Crystal record: TbGdPd2Cd8 (Cmmm)

The starting structure is that of Mg4TbCu (Cmmm), with the Tb on one of its sites replaced by Gd, Cu replaced by Pd, and Mg replaced by Cd.

VASP relaxed the atoms and the lattice in PBE+U, with PBE PAW potentials (Pd, Cd, Gd, Tb_3), a 520 eV cutoff, Gaussian smearing of 0.1 eV, U = 6 eV on Gd f and 3×3×7 k-points along the computed cell's own vectors. The spins are collinear and spin–orbit coupling is left out, so no moment has an orbital part. An atom's moment is the part within a sphere round it, so the atoms' moments needn't add up to the cell's. In a test, a search of spin orders like the one below ended with antiparallel spins for three in four known antiferromagnets, and with parallel ones for seven in eight ferromagnets.

Computing times, on virtual CPUs of a shared Intel Xeon server
Method | k-points | Work | Runs | Total CPU time
PBE+U (VASP) | 3×3×7 | 1 cell of 24 atoms, relaxed | 5 | 11 h
A total includes any relaxation, mostly from another method's geometry, and further runs for band edges, spin states, other properties or references, whose cells and meshes can differ.

The 4f electrons of Tb are frozen in the core, as in Tb³⁺, so no computed moment includes theirs. By Hund's rules the free ion has 9 μB, from spin and orbit together, and a crystal's field can lower that. The PBE+U formation energy is against the pure elements, each relaxed by the same method, and has no fitted corrections. In a test on known compounds, such values lay typically 0.05 eV per atom from measured enthalpies, and over 0.18 in one case of ten. It doesn't show whether the crystal is stable against other compounds.

The crystal is orthorhombic (Cmmm). Its 24-atom cell in fractional coordinates:
a, b, c = 11.874, 11.874, 4.188 Å; α, β, γ = 90°, 90°, 113.51°
Pd 0.4474 0.2394 0.5
Pd 0.2394 0.4474 0.5
Pd 0.5526 0.7606 0.5
Pd 0.7606 0.5526 0.5
Cd 0.3711 0.8628 0.5
Cd 0.1372 0.6289 0.5
Cd 0.1674 0.8326 0
Cd 0.8326 0.1674 0
Cd 0.9556 0.7963 0.5
Cd 0.8628 0.3711 0.5
Cd 0.9323 0.5923 0
Cd 0.2037 0.0444 0.5
Cd 0.6289 0.1372 0.5
Cd 0.5 0.5 0.5
Cd 0.7963 0.9556 0.5
Cd 0.0444 0.2037 0.5
Cd 0.5923 0.9323 0
Cd 0.4077 0.0677 0
Cd 0.0677 0.4077 0
Cd 0 0 0
Gd 0.2957 0.2957 0
Gd 0.7043 0.7043 0
Tb 0.3647 0.6353 0
Tb 0.6353 0.3647 0

Spin moments in μB, without the 4f electrons of Tb, in the same order of atoms:
PBE+U: −0.01 −0.01 −0.01 −0.01 0.00 0.00 0.00 0.00 0.00 0.00 0.00 0.00 0.00 0.00 0.00 0.00 0.00 0.00 0.00 0.00 6.94 6.94 0.00 0.00

Net spin moment of the 24-atom cell, without the 4f electrons of Tb: PBE+U gives 14.53 μB
Formation energy: PBE+U gives −0.358 eV/atom
Volume: PBE+U gives 22.56 Å³ per atom

In PBE+U the state given has parallel spins, and no gap or one of under 0.1 eV. Its spins started with sizes of 7 μB on Gd. The crystal was first relaxed from a start with parallel spins, and one other pattern of signs was then tried at that geometry. The first state is the one given. The other had antiparallel spins that cancel, and lay 3 meV per atom of Gd above it. So small a difference leaves the true order open. The relaxation kept the symmetry of the atoms and their starting spins. Any distortions of under 0.02 Å were then averaged out.